Relaxed structures: NiSi2

In NiSi2, a fraction x of the Ni atoms was replaced by Ru. Every composition used one cell of 12 atoms with 4 of these sites, and the atoms and the lattice relaxed.

NiRu3Si8 (Pm-3m), relaxed in PBEsol (GPAW):
{"group": "Pm-3m", "cell": {"a": 5.572}, "sites": [["Ni", "1b", 0.5, 0.5, 0.5], ["Ru", "3d", 0, 0, 0.5], ["Si", "8g", 0.2606, 0.2606, 0.2606]]}
